Relaxed structures: W5Ag

Biaxial strain was applied to W5Ag in the (001) plane. Positive strain is tensile. Indices refer to the conventional cell of the ordered crystal (Cmmm). On the cubic axes of the simpler crystal in which Ag and W aren't told apart, (001) is of the type {110}. The atoms and the rest of the lattice relaxed, so that the only stress is the imposed one.

W5Ag (Cmmm), relaxed in BEEF-vdW (VASP):
{"group": "Cmmm", "cell": {"a": 4.587, "b": 9.399, "c": 4.601}, "sites": [["Ag", "2a", 0, 0, 0], ["W", "2c", 0, 0.5, 0.5], ["W", "4i", 0, 0.3257, 0], ["W", "4j", 0, 0.171, 0.5]]}

W5Ag (Cmmm), relaxed in BLYP (VASP):
{"group": "Cmmm", "cell": {"a": 4.626, "b": 9.508, "c": 4.651}, "sites": [["Ag", "2a", 0, 0, 0], ["W", "2c", 0, 0.5, 0.5], ["W", "4i", 0, 0.3234, 0], ["W", "4j", 0, 0.1723, 0.5]]}

W5Ag (Cmmm), relaxed in r2SCAN+D3(BJ)+SOC (our DFT code):
{"group": "Cmmm", "cell": {"a": 4.537, "b": 9.307, "c": 4.546}, "sites": [["Ag", "2a", 0, 0, 0], ["W", "2c", 0, 0.5, 0.5], ["W", "4i", 0, 0.3263, 0], ["W", "4j", 0, 0.171, 0.5]]}

W5Ag (Cmmm), relaxed in HSE06 (our DFT code):
{"group": "Cmmm", "cell": {"a": 4.537, "b": 9.314, "c": 4.574}, "sites": [["Ag", "2a", 0, 0, 0], ["W", "2c", 0, 0.5, 0.5], ["W", "4i", 0, 0.3255, 0], ["W", "4j", 0, 0.1705, 0.5]]}

W5Ag (Cmmm), relaxed in HISS (our DFT code):
{"group": "Cmmm", "cell": {"a": 4.522, "b": 9.305, "c": 4.566}, "sites": [["Ag", "2a", 0, 0, 0], ["W", "2c", 0, 0.5, 0.5], ["W", "4i", 0, 0.3258, 0], ["W", "4j", 0, 0.1703, 0.5]]}

W5Ag (Cmmm), relaxed in optB88-vdW (SIESTA):
{"group": "Cmmm", "cell": {"a": 4.583, "b": 9.409, "c": 4.594}, "sites": [["Ag", "2a", 0, 0, 0], ["W", "2c", 0, 0.5, 0.5], ["W", "4i", 0, 0.3252, 0], ["W", "4j", 0, 0.1715, 0.5]]}

W5Ag (Cmmm), -2% biaxial strain in the (001) plane, relaxed in r2SCAN (our DFT code):
{"group": "Cmmm", "cell": {"a": 4.461, "b": 9.143, "c": 4.653}, "sites": [["Ag", "2a", 0, 0, 0], ["W", "2c", 0, 0.5, 0.5], ["W", "4i", 0, 0.3253, 0], ["W", "4j", 0, 0.1701, 0.5]]}

W5Ag (Cmmm), -2% biaxial strain in the (001) plane, relaxed in PBEsol (our DFT code):
{"group": "Cmmm", "cell": {"a": 4.444, "b": 9.101, "c": 4.624}, "sites": [["Ag", "2a", 0, 0, 0], ["W", "2c", 0, 0.5, 0.5], ["W", "4i", 0, 0.3256, 0], ["W", "4j", 0, 0.17, 0.5]]}

W5Ag (Cmmm), -2% biaxial strain in the (001) plane, relaxed in BEEF-vdW (VASP):
{"group": "Cmmm", "cell": {"a": 4.495, "b": 9.211, "c": 4.683}, "sites": [["Ag", "2a", 0, 0, 0], ["W", "2c", 0, 0.5, 0.5], ["W", "4i", 0, 0.3254, 0], ["W", "4j", 0, 0.1701, 0.5]]}

W5Ag (Cmmm), -2% biaxial strain in the (001) plane, relaxed in r2SCAN+D3(BJ)+SOC (our DFT code):
{"group": "Cmmm", "cell": {"a": 4.447, "b": 9.12, "c": 4.627}, "sites": [["Ag", "2a", 0, 0, 0], ["W", "2c", 0, 0.5, 0.5], ["W", "4i", 0, 0.3261, 0], ["W", "4j", 0, 0.1701, 0.5]]}

W5Ag (Cmmm), -2% biaxial strain in the (001) plane, relaxed in HSE06 (our DFT code):
{"group": "Cmmm", "cell": {"a": 4.446, "b": 9.127, "c": 4.649}, "sites": [["Ag", "2a", 0, 0, 0], ["W", "2c", 0, 0.5, 0.5], ["W", "4i", 0, 0.3255, 0], ["W", "4j", 0, 0.1701, 0.5]]}

W5Ag (Cmmm), -2% biaxial strain in the (001) plane, relaxed in HISS (our DFT code):
{"group": "Cmmm", "cell": {"a": 4.431, "b": 9.12, "c": 4.638}, "sites": [["Ag", "2a", 0, 0, 0], ["W", "2c", 0, 0.5, 0.5], ["W", "4i", 0, 0.3259, 0], ["W", "4j", 0, 0.17, 0.5]]}

W5Ag (Cmmm), -1% biaxial strain in the (001) plane, relaxed in r2SCAN (our DFT code):
{"group": "Cmmm", "cell": {"a": 4.507, "b": 9.236, "c": 4.612}, "sites": [["Ag", "2a", 0, 0, 0], ["W", "2c", 0, 0.5, 0.5], ["W", "4i", 0, 0.3253, 0], ["W", "4j", 0, 0.1705, 0.5]]}

W5Ag (Cmmm), -1% biaxial strain in the (001) plane, relaxed in PBEsol (our DFT code):
{"group": "Cmmm", "cell": {"a": 4.489, "b": 9.194, "c": 4.582}, "sites": [["Ag", "2a", 0, 0, 0], ["W", "2c", 0, 0.5, 0.5], ["W", "4i", 0, 0.3258, 0], ["W", "4j", 0, 0.1704, 0.5]]}

W5Ag (Cmmm), -1% biaxial strain in the (001) plane, relaxed in BEEF-vdW (VASP):
{"group": "Cmmm", "cell": {"a": 4.541, "b": 9.305, "c": 4.642}, "sites": [["Ag", "2a", 0, 0, 0], ["W", "2c", 0, 0.5, 0.5], ["W", "4i", 0, 0.3255, 0], ["W", "4j", 0, 0.1705, 0.5]]}

W5Ag (Cmmm), -1% biaxial strain in the (001) plane, relaxed in r2SCAN+D3(BJ)+SOC (our DFT code):
{"group": "Cmmm", "cell": {"a": 4.492, "b": 9.213, "c": 4.587}, "sites": [["Ag", "2a", 0, 0, 0], ["W", "2c", 0, 0.5, 0.5], ["W", "4i", 0, 0.3261, 0], ["W", "4j", 0, 0.1705, 0.5]]}

W5Ag (Cmmm), -1% biaxial strain in the (001) plane, relaxed in HSE06 (our DFT code):
{"group": "Cmmm", "cell": {"a": 4.491, "b": 9.22, "c": 4.612}, "sites": [["Ag", "2a", 0, 0, 0], ["W", "2c", 0, 0.5, 0.5], ["W", "4i", 0, 0.3255, 0], ["W", "4j", 0, 0.1702, 0.5]]}

W5Ag (Cmmm), -1% biaxial strain in the (001) plane, relaxed in HISS (our DFT code):
{"group": "Cmmm", "cell": {"a": 4.477, "b": 9.213, "c": 4.601}, "sites": [["Ag", "2a", 0, 0, 0], ["W", "2c", 0, 0.5, 0.5], ["W", "4i", 0, 0.3258, 0], ["W", "4j", 0, 0.1701, 0.5]]}

W5Ag (Cmmm), +1% biaxial strain in the (001) plane, relaxed in r2SCAN (our DFT code):
{"group": "Cmmm", "cell": {"a": 4.598, "b": 9.423, "c": 4.529}, "sites": [["Ag", "2a", 0, 0, 0], ["W", "2c", 0, 0.5, 0.5], ["W", "4i", 0, 0.3258, 0], ["W", "4j", 0, 0.1716, 0.5]]}

W5Ag (Cmmm), +1% biaxial strain in the (001) plane, relaxed in PBEsol (our DFT code):
{"group": "Cmmm", "cell": {"a": 4.58, "b": 9.38, "c": 4.496}, "sites": [["Ag", "2a", 0, 0, 0], ["W", "2c", 0, 0.5, 0.5], ["W", "4i", 0, 0.3265, 0], ["W", "4j", 0, 0.1718, 0.5]]}

W5Ag (Cmmm), +1% biaxial strain in the (001) plane, relaxed in BEEF-vdW (VASP):
{"group": "Cmmm", "cell": {"a": 4.633, "b": 9.493, "c": 4.56}, "sites": [["Ag", "2a", 0, 0, 0], ["W", "2c", 0, 0.5, 0.5], ["W", "4i", 0, 0.326, 0], ["W", "4j", 0, 0.1717, 0.5]]}

W5Ag (Cmmm), +1% biaxial strain in the (001) plane, relaxed in r2SCAN+D3(BJ)+SOC (our DFT code):
{"group": "Cmmm", "cell": {"a": 4.583, "b": 9.399, "c": 4.506}, "sites": [["Ag", "2a", 0, 0, 0], ["W", "2c", 0, 0.5, 0.5], ["W", "4i", 0, 0.3266, 0], ["W", "4j", 0, 0.1716, 0.5]]}

W5Ag (Cmmm), +1% biaxial strain in the (001) plane, relaxed in HSE06 (our DFT code):
{"group": "Cmmm", "cell": {"a": 4.582, "b": 9.406, "c": 4.534}, "sites": [["Ag", "2a", 0, 0, 0], ["W", "2c", 0, 0.5, 0.5], ["W", "4i", 0, 0.3257, 0], ["W", "4j", 0, 0.171, 0.5]]}

W5Ag (Cmmm), +1% biaxial strain in the (001) plane, relaxed in HISS (our DFT code):
{"group": "Cmmm", "cell": {"a": 4.567, "b": 9.399, "c": 4.527}, "sites": [["Ag", "2a", 0, 0, 0], ["W", "2c", 0, 0.5, 0.5], ["W", "4i", 0, 0.3259, 0], ["W", "4j", 0, 0.1707, 0.5]]}

W5Ag (Cmmm), +2% biaxial strain in the (001) plane, relaxed in r2SCAN (our DFT code):
{"group": "Cmmm", "cell": {"a": 4.643, "b": 9.516, "c": 4.487}, "sites": [["Ag", "2a", 0, 0, 0], ["W", "2c", 0, 0.5, 0.5], ["W", "4i", 0, 0.3262, 0], ["W", "4j", 0, 0.1724, 0.5]]}

W5Ag (Cmmm), +2% biaxial strain in the (001) plane, relaxed in PBEsol (our DFT code):
{"group": "Cmmm", "cell": {"a": 4.625, "b": 9.473, "c": 4.454}, "sites": [["Ag", "2a", 0, 0, 0], ["W", "2c", 0, 0.5, 0.5], ["W", "4i", 0, 0.3269, 0], ["W", "4j", 0, 0.1726, 0.5]]}

W5Ag (Cmmm), +2% biaxial strain in the (001) plane, relaxed in BEEF-vdW (VASP):
{"group": "Cmmm", "cell": {"a": 4.679, "b": 9.587, "c": 4.518}, "sites": [["Ag", "2a", 0, 0, 0], ["W", "2c", 0, 0.5, 0.5], ["W", "4i", 0, 0.3264, 0], ["W", "4j", 0, 0.1726, 0.5]]}

W5Ag (Cmmm), +2% biaxial strain in the (001) plane, relaxed in BLYP (VASP):
{"group": "Cmmm", "cell": {"a": 4.719, "b": 9.698, "c": 4.556}, "sites": [["Ag", "2a", 0, 0, 0], ["W", "2c", 0, 0.5, 0.5], ["W", "4i", 0, 0.3244, 0], ["W", "4j", 0, 0.1744, 0.5]]}

W5Ag (Cmmm), +2% biaxial strain in the (001) plane, relaxed in r2SCAN+D3(BJ)+SOC (our DFT code):
{"group": "Cmmm", "cell": {"a": 4.628, "b": 9.492, "c": 4.466}, "sites": [["Ag", "2a", 0, 0, 0], ["W", "2c", 0, 0.5, 0.5], ["W", "4i", 0, 0.327, 0], ["W", "4j", 0, 0.1722, 0.5]]}

W5Ag (Cmmm), +2% biaxial strain in the (001) plane, relaxed in HSE06 (our DFT code):
{"group": "Cmmm", "cell": {"a": 4.628, "b": 9.5, "c": 4.493}, "sites": [["Ag", "2a", 0, 0, 0], ["W", "2c", 0, 0.5, 0.5], ["W", "4i", 0, 0.3258, 0], ["W", "4j", 0, 0.1716, 0.5]]}

W5Ag (Cmmm), +2% biaxial strain in the (001) plane, relaxed in HISS (our DFT code):
{"group": "Cmmm", "cell": {"a": 4.612, "b": 9.492, "c": 4.487}, "sites": [["Ag", "2a", 0, 0, 0], ["W", "2c", 0, 0.5, 0.5], ["W", "4i", 0, 0.3261, 0], ["W", "4j", 0, 0.1713, 0.5]]}

W5Ag (Cmmm), +2% biaxial strain in the (001) plane, relaxed in optB88-vdW (SIESTA):
{"group": "Cmmm", "cell": {"a": 4.675, "b": 9.597, "c": 4.508}, "sites": [["Ag", "2a", 0, 0, 0], ["W", "2c", 0, 0.5, 0.5], ["W", "4i", 0, 0.3258, 0], ["W", "4j", 0, 0.1732, 0.5]]}

W5Ag (Cmmm), +2% biaxial strain in the (001) plane, other dimensions held, relaxed in r2SCAN (our DFT code):
{"group": "Cmmm", "cell": {"a": 4.643, "b": 9.516, "c": 4.571}, "sites": [["Ag", "2a", 0, 0, 0], ["W", "2c", 0, 0.5, 0.5], ["W", "4i", 0, 0.3252, 0], ["W", "4j", 0, 0.1721, 0.5]]}

W5Ag (Cmmm), +2% biaxial strain in the (001) plane, other dimensions held, relaxed in PBEsol (our DFT code):
{"group": "Cmmm", "cell": {"a": 4.625, "b": 9.473, "c": 4.539}, "sites": [["Ag", "2a", 0, 0, 0], ["W", "2c", 0, 0.5, 0.5], ["W", "4i", 0, 0.3258, 0], ["W", "4j", 0, 0.1722, 0.5]]}

W5Ag (Cmmm), +2% biaxial strain in the (001) plane, other dimensions held, relaxed in BEEF-vdW (VASP):
{"group": "Cmmm", "cell": {"a": 4.679, "b": 9.587, "c": 4.601}, "sites": [["Ag", "2a", 0, 0, 0], ["W", "2c", 0, 0.5, 0.5], ["W", "4i", 0, 0.3254, 0], ["W", "4j", 0, 0.1723, 0.5]]}

W5Ag (Cmmm), +2% biaxial strain in the (001) plane, other dimensions held, relaxed in r2SCAN+D3(BJ)+SOC (our DFT code):
{"group": "Cmmm", "cell": {"a": 4.628, "b": 9.492, "c": 4.546}, "sites": [["Ag", "2a", 0, 0, 0], ["W", "2c", 0, 0.5, 0.5], ["W", "4i", 0, 0.326, 0], ["W", "4j", 0, 0.172, 0.5]]}

W5Ag (Cmmm), +2% biaxial strain in the (001) plane, other dimensions held, relaxed in HSE06 (our DFT code):
{"group": "Cmmm", "cell": {"a": 4.628, "b": 9.5, "c": 4.574}, "sites": [["Ag", "2a", 0, 0, 0], ["W", "2c", 0, 0.5, 0.5], ["W", "4i", 0, 0.325, 0], ["W", "4j", 0, 0.1714, 0.5]]}

W5Ag (Cmmm), +2% biaxial strain in the (001) plane, other dimensions held, relaxed in HISS (our DFT code):
{"group": "Cmmm", "cell": {"a": 4.612, "b": 9.492, "c": 4.565}, "sites": [["Ag", "2a", 0, 0, 0], ["W", "2c", 0, 0.5, 0.5], ["W", "4i", 0, 0.3253, 0], ["W", "4j", 0, 0.1711, 0.5]]}
